Computed properties of BaY3Al8 (P3m1)

This crystal was built from BaCa3Al8 (P3m1) by replacing Ca by Y.

The geometry is from r2SCAN (our DFT code, 500 eV cutoff) under symmetry constraints. Values from PBEsol (our DFT code) follow a separate relaxation.

Computing times, on virtual CPUs of a shared AMD EPYC server
Method | k-points | One run
r2SCAN (our DFT code) | 6×6×3 | 35 s on 1 CPU
PBEsol (our DFT code) | 6×6×3 | 18 s on 1 CPU
SCAN (GPAW) | 6×6×3 | not given
OFR2 (VASP) | 6×6×3 | not given
HSE06 (our DFT code) | 6×6×3 | 54 s on 4 CPUs
HISS+SOC (our DFT code) | 6×6×3 | 3 min on 12 CPUs
One run is the wall time to compute the 12-atom cell from scratch, at fixed geometry with those k-points, plus any analysis of its bands, orbitals and charges, which differs between methods.

The resistivity is only the part that phonons cause in a perfect, ordered crystal, by the Boltzmann equation with harmonic phonons and no thermal expansion. In tests, half of 74 compounds measured 1.1 to 2 times r2SCAN's value, or 1.2 to 2.1 times PBEsol's, in part from their defects. A quarter measured more, carbides often several times as much, and a few about a third less than was computed. The mean over directions is the inverse of the mean conductivity, and is near a polycrystal's value.

The crystal is trigonal (P3m1). Its primitive cell in extended XYZ format, in Å:
12
Lattice="5.6672 0 0 -2.8336 4.908 0 0 0 9.2392" pbc="T T T"
Al 2.834 1.636 4.036
Al 2.834 1.636 8.612
Al 1.373 2.479 1.817
Al 0 4.858 1.817
Al -1.373 2.479 1.817
Al 4.282 0.8 6.228
Al 2.834 3.308 6.228
Al 1.385 0.8 6.228
Y 0 0 3.372
Y 0 3.272 4.631
Y 0 3.272 8.009
Ba 0 0 0.022

Property | r2SCAN | PBEsol
Formation energy (eV/atom) | −0.431 | −0.414
Volume per atom (Å³) | 21.42 | 20.94
Resistivity from phonons at 300 K (mean over directions), in μΩ cm | 48.9 | 52.9
Bulk modulus (GPa) | n/a | 70

It has no band gap in r2SCAN, and the states at the Fermi level are mainly Y d and Al p. It has none in HSE06 or HISS+SOC either.

At 0 K, r2SCAN finds no imaginary vibration in a supercell of 96 atoms.